Relaxed structures: MgCdZn2Te4

In MgCdZn2Te4, every Cd atom was replaced by Hg or Pb. Each began in the structure of MgCdZn2Te4, and the atoms and the lattice relaxed within its symmetry.

MgCdZn2Te4 (Amm2), relaxed in PBEsol (VASP):
{"group": "Amm2", "cell": {"a": 4.415, "b": 8.815, "c": 12.657}, "sites": [["Cd", "2a", 0, 0, 0.7514], ["Mg", "2a", 0, 0, 0.2484], ["Te", "2b", 0.5, 0, 0.116], ["Te", "2b", 0.5, 0, 0.6158], ["Te", "4d", 0, 0.2469, 0.3843], ["Zn", "4e", 0.5, 0.25, 0.9999]]}

MgHgZn2Te4 (Amm2), relaxed in PBEsol (VASP):
{"group": "Amm2", "cell": {"a": 4.423, "b": 8.81, "c": 12.668}, "sites": [["Hg", "2a", 0, 0, 0.7515], ["Mg", "2a", 0, 0, 0.2478], ["Te", "2b", 0.5, 0, 0.1161], ["Te", "2b", 0.5, 0, 0.6152], ["Te", "4d", 0, 0.246, 0.3849], ["Zn", "4e", 0.5, 0.2495, 0.9999]]}

MgHgZn2Te4 (Amm2), relaxed in r2SCAN (VASP):
{"group": "Amm2", "cell": {"a": 4.454, "b": 8.875, "c": 12.739}, "sites": [["Hg", "2a", 0, 0, 0.7513], ["Mg", "2a", 0, 0, 0.2482], ["Te", "2b", 0.5, 0, 0.1174], ["Te", "2b", 0.5, 0, 0.6146], ["Te", "4d", 0, 0.2454, 0.3845], ["Zn", "4e", 0.5, 0.2489, 0.9998]]}

MgPbZn2Te4 (Amm2), unstable to distortion according to a learned potential, relaxed in PBEsol (VASP):
{"group": "Amm2", "cell": {"a": 4.444, "b": 9.032, "c": 13.344}, "sites": [["Mg", "2a", 0, 0, 0.2491], ["Pb", "2a", 0, 0, 0.7526], ["Te", "2b", 0.5, 0, 0.1155], ["Te", "2b", 0.5, 0, 0.5987], ["Te", "4d", 0, 0.2302, 0.3923], ["Zn", "4e", 0.5, 0.2463, 0.9998]]}

MgPbZn2Te4 (Amm2), unstable to distortion according to a learned potential, relaxed in r2SCAN (VASP):
{"group": "Amm2", "cell": {"a": 4.476, "b": 9.15, "c": 13.384}, "sites": [["Mg", "2a", 0, 0, 0.2493], ["Pb", "2a", 0, 0, 0.7531], ["Te", "2b", 0.5, 0, 0.1161], ["Te", "2b", 0.5, 0, 0.5992], ["Te", "4d", 0, 0.2294, 0.3914], ["Zn", "4e", 0.5, 0.2474, 0.9998]]}

MgPbZn2Te4 (Amm2), held on the lattice of MgCdZn2Te4, relaxed in HSE06 (VASP):
{"group": "Amm2", "cell": {"a": 4.459, "b": 8.909, "c": 12.75}, "sites": [["Mg", "2a", 0, 0, 0.2439], ["Pb", "2a", 0, 0, 0.7572], ["Te", "2b", 0.5, 0, 0.1148], ["Te", "2b", 0.5, 0, 0.6031], ["Te", "4d", 0, 0.2226, 0.392], ["Zn", "4e", 0.5, 0.2478, 0.9985]]}

MgPbZn2Te4 (Amm2), held on the lattice of MgCdZn2Te4, relaxed in PBEsol (VASP):
{"group": "Amm2", "cell": {"a": 4.415, "b": 8.815, "c": 12.657}, "sites": [["Mg", "2a", 0, 0, 0.2411], ["Pb", "2a", 0, 0, 0.7602], ["Te", "2b", 0.5, 0, 0.1113], ["Te", "2b", 0.5, 0, 0.6044], ["Te", "4d", 0, 0.2196, 0.3932], ["Zn", "4e", 0.5, 0.2491, 0.9983]]}

MgPbZn2Te4 (Amm2), held on the lattice of MgCdZn2Te4, relaxed in r2SCAN (VASP):
{"group": "Amm2", "cell": {"a": 4.45, "b": 8.882, "c": 12.729}, "sites": [["Mg", "2a", 0, 0, 0.243], ["Pb", "2a", 0, 0, 0.7583], ["Te", "2b", 0.5, 0, 0.1134], ["Te", "2b", 0.5, 0, 0.6033], ["Te", "4d", 0, 0.2217, 0.3926], ["Zn", "4e", 0.5, 0.2487, 0.9984]]}
